Relaxed structures: Al2PAs

The amount of Cd in Al2PAs was varied, by putting it in place of one Al atom (site 5 of 6) in cells of 36, 24 and 12 atoms. In each cell the atoms and the lattice relaxed.

Cd substituting for Al (site 5 of 6) in Al2PAs (Cm), 5.56% Cd, relaxed in r2SCAN (VASP):
36
Lattice="-1.8283 -3.9395 7.7319 -8.6513 -5.9023 0.0113 8.6392 -5.8847 0.002" pbc="T T T"
Al -0.119 -7.862 0.045
As 1.332 -1.96 0.339
As 1.324 -9.82 0.355
As 1.322 -5.903 0.352
Al -3.178 -9.831 1.33
Al 5.471 -7.84 1.303
Al -3.168 -5.903 1.361
P 6.766 -5.887 1.462
P -1.851 -3.927 1.604
P -1.86 -7.871 1.677
Al 2.366 -9.798 2.588
Al -6.277 -7.882 2.585
Al 2.345 -5.893 2.587
P -4.953 -9.849 2.92
P 3.7 -7.837 2.897
P -4.971 -5.9 2.913
Cd -1.028 -11.791 3.848
Al -0.985 -3.927 3.814
Al -0.984 -7.869 3.878
As 0.553 -9.724 4.2
As -8.094 -7.983 4.194
As 0.455 -5.89 4.165
Al 4.555 -7.852 5.132
Al -4.061 -5.903 5.118
Al -4.084 -9.839 5.152
P -2.737 -3.931 5.424
P -2.749 -7.873 5.483
P -2.853 -11.803 5.6
Al 1.324 -5.889 6.444
Al 1.335 -9.83 6.477
Al -7.313 -7.884 6.47
As 2.74 -11.806 6.756
As -5.898 -9.843 6.813
As 2.728 -7.851 6.78
Al 6.73 -9.817 7.676
Al -1.907 -7.87 7.73

Cd substituting for Al (site 5 of 6) in Al2PAs (Cm), 5.56% Cd, relaxed in PBEsol (VASP):
36
Lattice="-1.8232 -3.9483 7.7254 -8.644 -5.9098 0.0104 8.6316 -5.8919 0.0089" pbc="T T T"
Al -0.123 -7.873 0.045
As 1.328 -1.961 0.345
As 1.321 -9.833 0.364
As 1.317 -5.912 0.357
Al -3.175 -9.843 1.333
Al 5.47 -7.85 1.312
Al -3.16 -5.912 1.366
P 6.76 -5.892 1.483
P -1.851 -3.931 1.605
P -1.86 -7.883 1.68
Al 2.369 -9.812 2.595
Al -6.268 -7.891 2.588
Al 2.348 -5.902 2.59
P -4.951 -9.861 2.921
P 3.697 -7.849 2.9
P -4.965 -5.909 2.913
Cd -1.025 -11.809 3.849
Al -0.974 -3.93 3.813
Al -0.972 -7.884 3.879
As 0.539 -9.759 4.194
As -8.101 -7.973 4.185
As 0.451 -5.898 4.159
Al -4.072 -9.853 5.145
Al 4.557 -7.865 5.131
Al -4.048 -5.912 5.113
P -2.732 -3.937 5.421
P -2.743 -7.886 5.479
P -2.84 -11.821 5.587
Al 1.325 -5.899 6.437
Al 1.335 -9.848 6.471
Al -7.303 -7.901 6.46
As 2.743 -11.825 6.757
As -5.886 -9.86 6.81
As 2.726 -7.866 6.776
Al 6.725 -9.832 7.679
Al -1.906 -7.884 7.725

Cd substituting for Al (site 5 of 6) in Al2PAs (Cm), 8.33% Cd, relaxed in r2SCAN (VASP):
24
Lattice="0.0027 7.8284 0.0106 1.8348 -0.0098 -7.712 -8.7385 -1.96 -0.008" pbc="T T T"
As -5.554 -0.017 -7.378
As -5.567 3.906 -7.367
Al -1.335 1.95 -6.386
Al -1.384 5.857 -6.4
P -0.08 -0.025 -6.222
P -0.019 3.913 -6.104
Al -4.484 0.014 -5.151
Al -4.484 3.882 -5.149
P -3.123 1.949 -4.828
P -3.176 5.86 -4.813
Cd 0.834 0.001 -3.864
Al 0.823 3.91 -3.883
As -6.325 3.785 -3.551
As -6.317 0.111 -3.539
Al -2.283 1.957 -2.584
Al -2.29 5.865 -2.583
P -0.931 3.913 -2.254
P -1.044 -0.006 -2.184
Al -5.517 0.022 -1.251
Al -5.567 3.895 -1.258
As -4.149 5.843 -0.964
As -4.107 1.986 -0.93
Al -0.103 -0.001 -0.01
Al -0.075 3.914 -0.001

Cd substituting for Al (site 5 of 6) in Al2PAs (Cm), 8.33% Cd, relaxed in PBEsol (VASP):
24
Lattice="0.0019 7.82 0.0078 1.8317 -0.0071 -7.7167 -8.7323 -1.9571 -0.0094" pbc="T T T"
As -5.554 -0.015 -7.381
As -5.569 3.906 -7.369
Al -1.333 1.947 -6.391
Al -1.384 5.855 -6.405
P -0.075 -0.024 -6.208
P -0.022 3.912 -6.111
Al -4.48 0.016 -5.155
Al -4.48 3.881 -5.154
P -3.121 1.949 -4.832
P -3.174 5.857 -4.818
Cd 0.831 0.004 -3.871
Al 0.818 3.907 -3.889
As -6.33 3.797 -3.56
As -6.32 0.102 -3.545
Al -2.279 1.954 -2.591
Al -2.286 5.861 -2.591
P -0.93 3.909 -2.257
P -1.03 -0.006 -2.194
Al -5.516 0.024 -1.254
Al -5.57 3.89 -1.264
As -4.144 5.836 -0.968
As -4.1 1.985 -0.933
Al -0.112 0 -0.012
Al -0.08 3.909 -0.004

Cd substituting for Al (site 5 of 6) in Al2PAs (Cm), 16.7% Cd, relaxed in r2SCAN (VASP):
12
Lattice="0 3.9025 0 -1.9045 0 7.81 8.8084 -1.9513 -0.0565" pbc="T T T"
As 1.342 1.951 0.343
Al 5.58 0 1.283
P 6.88 1.951 1.442
Al 2.472 1.951 2.555
P 3.806 0 2.888
Cd 7.705 1.951 3.836
As 0.685 1.951 4.224
Al 4.592 0 5.171
P 5.867 1.951 5.559
Al 1.307 1.951 6.565
As 2.729 0 6.81
Al 6.79 1.951 7.74

Cd substituting for Al (site 5 of 6) in Al2PAs (Cm), 16.7% Cd, relaxed in PBEsol (VASP):
12
Lattice="0 3.9003 0 -1.9095 0 7.8034 8.792 -1.9502 -0.066" pbc="T T T"
As 1.333 1.95 0.347
Al 5.568 0 1.28
P 6.872 1.95 1.446
Al 2.463 1.95 2.555
P 3.796 0 2.881
Cd 7.693 1.95 3.823
As 0.663 1.95 4.214
Al 4.583 0 5.156
P 5.864 1.95 5.533
Al 1.289 1.95 6.558
As 2.721 0 6.795
Al 6.763 1.95 7.721
